Relaxed structures: WVS2Te2

In WVS2Te2, one Te atom in 8 was replaced by Se, Br or Bi. All runs used one cell of 24 atoms, in which the atoms and the lattice relaxed.

WVS2Te2 (P-6m2), spin-polarized, relaxed in PBE+D3(BJ) (VASP):
{"group": "P-6m2", "cell": {"a": 3.267, "c": 13.072}, "sites": [["S", "2g", 0, 0, 0.3824], ["Te", "2h", "1/3", "2/3", 0.1434], ["V", "1a", 0, 0, 0], ["W", "1d", "1/3", "2/3", 0.5]]}

Se substituting for Te in WVS2Te2 (P-6m2), 1 in 8, spin-polarized, relaxed in PBE+D3(BJ) (VASP):
{"group": "P3m1", "cell": {"a": 6.517, "c": 13.016}, "sites": [["S", "1b", "1/3", "2/3", 0.382], ["S", "1b", "1/3", "2/3", 0.6184], ["S", "3d", 0.3325, 0.1662, 0.6188], ["S", "3d", 0.3336, 0.1668, 0.382], ["Se", "1a", 0, 0, 0.8752], ["Te", "1a", 0, 0, 0.1438], ["Te", "3d", 0.0005, 0.5002, 0.1419], ["Te", "3d", 0.5002, 0.0005, 0.8537], ["V", "1b", "1/3", "2/3", 0.999], ["V", "3d", 0.33, 0.165, 0.9971], ["W", "1a", 0, 0, 0.5001], ["W", "3d", 0.5001, 0.0002, 0.5004]]}

Br substituting for Te in WVS2Te2 (P-6m2), 1 in 8, spin-polarized, relaxed in PBE+D3(BJ) (VASP):
{"group": "P3m1", "cell": {"a": 6.536, "c": 13.059}, "sites": [["Br", "1a", 0, 0, 0.8832], ["S", "1b", "1/3", "2/3", 0.3817], ["S", "1b", "1/3", "2/3", 0.6169], ["S", "3d", 0.3325, 0.1663, 0.6171], ["S", "3d", 0.3335, 0.1667, 0.3815], ["Te", "1a", 0, 0, 0.1371], ["Te", "3d", 0.0004, 0.5002, 0.1431], ["Te", "3d", 0.5004, 0.0008, 0.8536], ["V", "1b", "1/3", "2/3", 0], ["V", "3d", 0.3554, 0.1777, 0.9993], ["W", "1a", 0, 0, 0.499], ["W", "3d", 0.5001, 0.0002, 0.4994]]}
